Relaxed structures: In2S3

Films of In2S3 with (0001) faces were cut to different thicknesses. Each has the bulk's composition, and bare surfaces. The in-plane lattice was held at the bulk's, and all atoms relaxed.

The (0001) surface of In2S3 (R-3c), 5.9 Å film, relaxed in PBEsol (GPAW):
10
Lattice="6.5658 0 0 -3.2829 5.6861 0 0 0 18.0906" pbc="T T F"
S 2.082 0.185 7.452
S 5.365 1.71 7.452
In 0 3.791 7.456
S 2.402 3.791 7.452
In 0 0 9.045
In 3.283 1.895 9.045
S 4.484 0.185 10.639
S 1.201 1.71 10.639
In 0 3.791 10.634
S 4.163 3.791 10.639

The (0001) surface of In2S3 (R-3c), 8.8 Å film, relaxed in PBEsol (GPAW):
15
Lattice="6.5658 0 0 -3.2829 5.6861 0 0 0 21.0234" pbc="T T F"
S 2.189 0 7.503
S -1.095 1.895 7.503
S 2.189 3.79 7.503
In 0 0 8.73
In 3.283 1.895 8.732
In 0 3.791 8.73
S 4.377 0 10.512
S 1.094 1.895 10.512
S -2.189 3.791 10.512
In 0 0 12.293
In 3.283 1.895 12.293
In 0 3.791 12.292
S 2.189 0 13.521
S -1.094 1.896 13.521
S 2.188 3.791 13.521

The (0001) surface of In2S3 (R-3c), 11.7 Å film, relaxed in PBEsol (GPAW):
20
Lattice="6.5658 0 0 -3.2829 5.6861 0 0 0 23.9563" pbc="T T F"
S 2.27 0.141 7.467
S 5.309 1.895 7.467
S 2.27 3.65 7.467
In 0 0 8.476
In 0 3.791 8.476
In 3.283 1.895 9.066
S 0.983 1.895 10.434
S -2.133 3.888 10.434
S 1.15 5.589 10.434
In 0 0 11.978
In 0 3.791 11.978
S -0.983 1.896 13.522
S 2.133 3.887 13.522
S -1.15 5.589 13.522
In 3.283 1.895 14.891
In 0 0 15.48
In 0 3.791 15.48
S 4.296 0.141 16.489
S 1.257 1.895 16.489
S 4.296 3.65 16.489
